Relaxed structures: MgCu5O6

In MgCu5O6, every Mg atom was replaced by Ca, Cd or Sn. Each began in the structure of MgCu5O6, and the atoms and the lattice relaxed within its symmetry.

CdCu5O6 (P3m1), held on the lattice of MgCu5O6, spin-polarized, relaxed in PBE (VASP):
{"group": "P3m1", "cell": {"a": 3.205, "c": 15.892}, "sites": [["Cd", "1b", "1/3", "2/3", 0.3413], ["Cu", "1b", "1/3", "2/3", 0.6742], ["Cu", "1b", "1/3", "2/3", 0.9926], ["Cu", "1c", "2/3", "1/3", 0.153], ["Cu", "1c", "2/3", "1/3", 0.5147], ["Cu", "1c", "2/3", "1/3", 0.8338], ["O", "1b", "1/3", "2/3", 0.1134], ["O", "1b", "1/3", "2/3", 0.4778], ["O", "1b", "1/3", "2/3", 0.7954], ["O", "1c", "2/3", "1/3", 0.2723], ["O", "1c", "2/3", "1/3", 0.637], ["O", "1c", "2/3", "1/3", 0.9551]]}
